Relaxed structures: NiCu

In NiCu, every Ni atom was replaced by Fe, Co or Pt. Each began in the structure of NiCu, and the atoms and the lattice relaxed within its symmetry.

PtCu (I41/amd), relaxed in PBE (VASP):
{"group": "I4_1/amd", "origin": 2, "cell": {"a": 3.816, "c": 7.689}, "sites": [["Cu", "4a", 0, 0.25, 0.875], ["Pt", "4b", 0, 0.25, 0.375]]}

PtCu (I41/amd), held on the lattice of NiCu, relaxed in PBE (VASP):
{"group": "I4_1/amd", "origin": 2, "cell": {"a": 3.582, "c": 7.081}, "sites": [["Cu", "4a", 0, 0.25, 0.875], ["Pt", "4b", 0, 0.25, 0.375]]}
